Crystal record: PbSb2S2Te2 (R3m)

PbSb2S2Te2 was built from SnSb2S2Te2 (R3m; itself made from GeSb2Te4 by substitution) by replacing Sn by Pb.

The geometry is from rev-vdW-DF2 (VASP, 500 eV cutoff) under symmetry constraints. Single-point runs followed with the hybrid HSE06 (VASP).

Computing times, on virtual CPUs of a shared server
Method | k-points | One run
rev-vdW-DF2 (VASP) | 7×7×7 | 2.2 min on 8 CPUs
HSE06 (VASP) | 4×4×4 | 16 min on 4 CPUs
One run is the wall time to compute the 7-atom cell from scratch, at fixed geometry with those k-points, plus any analysis of its bands, orbitals and charges, which differs between methods.

Spin-orbit coupling is left out of the properties listed below, though the crystal holds Pb and Te. The formation energy's elemental references include the S8 molecule.

The crystal is trigonal (R3m). Its primitive cell in extended XYZ format, in Å:
7
Lattice="2.1084 3.6519 0 -2.1084 3.6519 0 0 -2.4346 12.7667" pbc="T T T"
S 0 2.435 4.055
S 0 0 10.736
Pb 0 4.869 12.679
Sb 0 0 5.292
Sb 0 4.869 7.403
Te 0 2.435 9.157
Te 0 4.869 1.744

Property | rev-vdW-DF2 | HSE06
Band gap (eV) | 0.07 | 0.16
Formation energy (eV/atom) | −0.099 | n/a
Volume per atom (Å³) | 28.09 | n/a